Relaxed structures: GaAl5N6

In GaAl5N6, one N atom in 24 (site 5 of 6) was replaced by C or O. All runs used one cell of 48 atoms, in which the atoms and the lattice relaxed.

GaAl5N6 (P3m1), relaxed in PBE (VASP):
{"group": "P3m1", "cell": {"a": 3.143, "c": 15.176}, "sites": [["Al", "1a", 0, 0, 0.1651], ["Al", "1a", 0, 0, 0.8351], ["Al", "1c", "2/3", "1/3", 0.0001], ["Al", "1c", "2/3", "1/3", 0.3302], ["Al", "1c", "2/3", "1/3", 0.6703], ["Ga", "1a", 0, 0, 0.4996], ["N", "1a", 0, 0, 0.0391], ["N", "1a", 0, 0, 0.3686], ["N", "1a", 0, 0, 0.7092], ["N", "1c", "2/3", "1/3", 0.2042], ["N", "1c", "2/3", "1/3", 0.5443], ["N", "1c", "2/3", "1/3", 0.8742]]}

O substituting for N (site 5 of 6) in GaAl5N6 (P3m1), 1 in 24, relaxed in PBE (VASP):
{"group": "P3m1", "cell": {"a": 6.301, "c": 15.236}, "sites": [["Al", "1a", 0, 0, 0.1654], ["Al", "1a", 0, 0, 0.8293], ["Al", "1b", "1/3", "2/3", 0.0012], ["Al", "1b", "1/3", "2/3", 0.3304], ["Al", "1b", "1/3", "2/3", 0.6693], ["Al", "3d", 0.0009, 0.5004, 0.8343], ["Al", "3d", 0.3333, 0.1667, 0.3304], ["Al", "3d", 0.3349, 0.1675, 0.669], ["Al", "3d", 0.3398, 0.1699, 0.0009], ["Al", "3d", 0.5, 0, 0.1661], ["Ga", "1a", 0, 0, 0.5007], ["Ga", "3d", 0.0003, 0.5002, 0.5002], ["N", "1a", 0, 0, 0.2905], ["N", "1a", 0, 0, 0.6325], ["N", "1b", "1/3", "2/3", 0.1264], ["N", "1b", "1/3", "2/3", 0.4555], ["N", "1b", "1/3", "2/3", 0.7958], ["N", "3d", 0.0002, 0.5001, 0.2911], ["N", "3d", 0.0004, 0.5002, 0.6314], ["N", "3d", 0.0007, 0.5003, 0.9607], ["N", "3d", 0.3331, 0.1665, 0.4557], ["N", "3d", 0.3334, 0.1667, 0.1255], ["N", "3d", 0.3341, 0.1671, 0.7959], ["O", "1a", 0, 0, 0.9587]]}
